Relaxed structures: ZrTiIr4Cu2

Biaxial strain was applied to ZrTiIr4Cu2 in the (100) plane. Positive strain is tensile. The atoms and the rest of the lattice relaxed, so that the only stress is the imposed one.

ZrTiIr4Cu2 (P4/mmm), relaxed in r2SCAN (VASP):
{"group": "P4/mmm", "cell": {"a": 3.968, "c": 14.65}, "sites": [["Cu", "2h", 0.5, 0.5, 0.1197], ["Cu", "2h", 0.5, 0.5, 0.3695], ["Ir", "2e", 0, 0.5, 0.5], ["Ir", "2f", 0, 0.5, 0], ["Ir", "4i", 0, 0.5, 0.239], ["Ti", "2g", 0, 0, 0.1207], ["Zr", "2g", 0, 0, 0.3705]]}

ZrTiIr4Cu2 (P4/mmm), relaxed in PBEsol (GPAW):
{"group": "P4/mmm", "cell": {"a": 3.926, "c": 14.681}, "sites": [["Cu", "2h", 0.5, 0.5, 0.1201], ["Cu", "2h", 0.5, 0.5, 0.3699], ["Ir", "2e", 0, 0.5, 0.5], ["Ir", "2f", 0, 0.5, 0], ["Ir", "4i", 0, 0.5, 0.2398], ["Ti", "2g", 0, 0, 0.1209], ["Zr", "2g", 0, 0, 0.3708]]}

ZrTiIr4Cu2 (P4/mmm), -2% biaxial strain in the (100) plane, relaxed in r2SCAN (VASP):
{"group": "Pmmm", "cell": {"a": 3.889, "b": 4.056, "c": 14.357}, "sites": [["Cu", "2t", 0.5, 0.5, 0.1305], ["Cu", "2t", 0.5, 0.5, 0.3803], ["Ir", "1b", 0.5, 0, 0], ["Ir", "1d", 0.5, 0, 0.5], ["Ir", "1e", 0, 0.5, 0], ["Ir", "1g", 0, 0.5, 0.5], ["Ir", "2r", 0, 0.5, 0.2609], ["Ir", "2s", 0.5, 0, 0.2614], ["Ti", "2q", 0, 0, 0.3793], ["Zr", "2q", 0, 0, 0.1296]]}

ZrTiIr4Cu2 (P4/mmm), -2% biaxial strain in the (100) plane, relaxed in PBEsol (GPAW):
{"group": "Pmmm", "cell": {"a": 3.848, "b": 4.012, "c": 14.388}, "sites": [["Cu", "2t", 0.5, 0.5, 0.13], ["Cu", "2t", 0.5, 0.5, 0.3799], ["Ir", "1b", 0.5, 0, 0], ["Ir", "1d", 0.5, 0, 0.5], ["Ir", "1e", 0, 0.5, 0], ["Ir", "1g", 0, 0.5, 0.5], ["Ir", "2r", 0, 0.5, 0.26], ["Ir", "2s", 0.5, 0, 0.2605], ["Ti", "2q", 0, 0, 0.379], ["Zr", "2q", 0, 0, 0.1292]]}

ZrTiIr4Cu2 (P4/mmm), -1% biaxial strain in the (100) plane, relaxed in r2SCAN (VASP):
{"group": "Pmmm", "cell": {"a": 3.929, "b": 4.012, "c": 14.503}, "sites": [["Cu", "2t", 0.5, 0.5, 0.1306], ["Cu", "2t", 0.5, 0.5, 0.3804], ["Ir", "1b", 0.5, 0, 0], ["Ir", "1d", 0.5, 0, 0.5], ["Ir", "1e", 0, 0.5, 0], ["Ir", "1g", 0, 0.5, 0.5], ["Ir", "2r", 0, 0.5, 0.261], ["Ir", "2s", 0.5, 0, 0.2613], ["Ti", "2q", 0, 0, 0.3793], ["Zr", "2q", 0, 0, 0.1296]]}

ZrTiIr4Cu2 (P4/mmm), -1% biaxial strain in the (100) plane, relaxed in PBEsol (GPAW):
{"group": "Pmmm", "cell": {"a": 3.887, "b": 3.969, "c": 14.534}, "sites": [["Cu", "2t", 0.5, 0.5, 0.1301], ["Cu", "2t", 0.5, 0.5, 0.3799], ["Ir", "1b", 0.5, 0, 0], ["Ir", "1d", 0.5, 0, 0.5], ["Ir", "1e", 0, 0.5, 0], ["Ir", "1g", 0, 0.5, 0.5], ["Ir", "2r", 0, 0.5, 0.2601], ["Ir", "2s", 0.5, 0, 0.2603], ["Ti", "2q", 0, 0, 0.379], ["Zr", "2q", 0, 0, 0.1292]]}

ZrTiIr4Cu2 (P4/mmm), +1% biaxial strain in the (100) plane, relaxed in r2SCAN (VASP):
{"group": "Pmmm", "cell": {"a": 3.926, "b": 4.008, "c": 14.796}, "sites": [["Cu", "2t", 0.5, 0.5, 0.1199], ["Cu", "2t", 0.5, 0.5, 0.3697], ["Ir", "1b", 0.5, 0, 0], ["Ir", "1d", 0.5, 0, 0.5], ["Ir", "1e", 0, 0.5, 0], ["Ir", "1g", 0, 0.5, 0.5], ["Ir", "2r", 0, 0.5, 0.2393], ["Ir", "2s", 0.5, 0, 0.239], ["Ti", "2q", 0, 0, 0.1207], ["Zr", "2q", 0, 0, 0.3706]]}

ZrTiIr4Cu2 (P4/mmm), +1% biaxial strain in the (100) plane, relaxed in PBEsol (GPAW):
{"group": "Pmmm", "cell": {"a": 3.884, "b": 3.965, "c": 14.828}, "sites": [["Cu", "2t", 0.5, 0.5, 0.1202], ["Cu", "2t", 0.5, 0.5, 0.37], ["Ir", "1b", 0.5, 0, 0], ["Ir", "1d", 0.5, 0, 0.5], ["Ir", "1e", 0, 0.5, 0], ["Ir", "1g", 0, 0.5, 0.5], ["Ir", "2r", 0, 0.5, 0.2401], ["Ir", "2s", 0.5, 0, 0.2399], ["Ti", "2q", 0, 0, 0.121], ["Zr", "2q", 0, 0, 0.3709]]}

ZrTiIr4Cu2 (P4/mmm), +2% biaxial strain in the (100) plane, relaxed in r2SCAN (VASP):
{"group": "Pmmm", "cell": {"a": 3.883, "b": 4.048, "c": 14.943}, "sites": [["Cu", "2t", 0.5, 0.5, 0.1201], ["Cu", "2t", 0.5, 0.5, 0.3701], ["Ir", "1b", 0.5, 0, 0], ["Ir", "1d", 0.5, 0, 0.5], ["Ir", "1e", 0, 0.5, 0], ["Ir", "1g", 0, 0.5, 0.5], ["Ir", "2r", 0, 0.5, 0.2398], ["Ir", "2s", 0.5, 0, 0.2391], ["Ti", "2q", 0, 0, 0.1209], ["Zr", "2q", 0, 0, 0.3707]]}

ZrTiIr4Cu2 (P4/mmm), +2% biaxial strain in the (100) plane, relaxed in PBEsol (GPAW):
{"group": "Pmmm", "cell": {"a": 3.843, "b": 4.005, "c": 14.975}, "sites": [["Cu", "2t", 0.5, 0.5, 0.1203], ["Cu", "2t", 0.5, 0.5, 0.3702], ["Ir", "1b", 0.5, 0, 0], ["Ir", "1d", 0.5, 0, 0.5], ["Ir", "1e", 0, 0.5, 0], ["Ir", "1g", 0, 0.5, 0.5], ["Ir", "2r", 0, 0.5, 0.2405], ["Ir", "2s", 0.5, 0, 0.2399], ["Ti", "2q", 0, 0, 0.1211], ["Zr", "2q", 0, 0, 0.371]]}

ZrTiIr4Cu2 (P4/mmm), +2% biaxial strain in the (100) plane, other dimensions held, relaxed in r2SCAN (VASP):
{"group": "Pmmm", "cell": {"a": 3.968, "b": 4.048, "c": 14.943}, "sites": [["Cu", "2t", 0.5, 0.5, 0.1199], ["Cu", "2t", 0.5, 0.5, 0.3698], ["Ir", "1b", 0.5, 0, 0], ["Ir", "1d", 0.5, 0, 0.5], ["Ir", "1e", 0, 0.5, 0], ["Ir", "1g", 0, 0.5, 0.5], ["Ir", "2r", 0, 0.5, 0.2391], ["Ir", "2s", 0.5, 0, 0.2389], ["Ti", "2q", 0, 0, 0.1208], ["Zr", "2q", 0, 0, 0.3706]]}

ZrTiIr4Cu2 (P4/mmm), +2% biaxial strain in the (100) plane, other dimensions held, relaxed in PBEsol (GPAW):
{"group": "Pmmm", "cell": {"a": 3.926, "b": 4.005, "c": 14.975}, "sites": [["Cu", "2t", 0.5, 0.5, 0.1201], ["Cu", "2t", 0.5, 0.5, 0.37], ["Ir", "1b", 0.5, 0, 0], ["Ir", "1d", 0.5, 0, 0.5], ["Ir", "1e", 0, 0.5, 0], ["Ir", "1g", 0, 0.5, 0.5], ["Ir", "2r", 0, 0.5, 0.2399], ["Ir", "2s", 0.5, 0, 0.2397], ["Ti", "2q", 0, 0, 0.121], ["Zr", "2q", 0, 0, 0.3709]]}
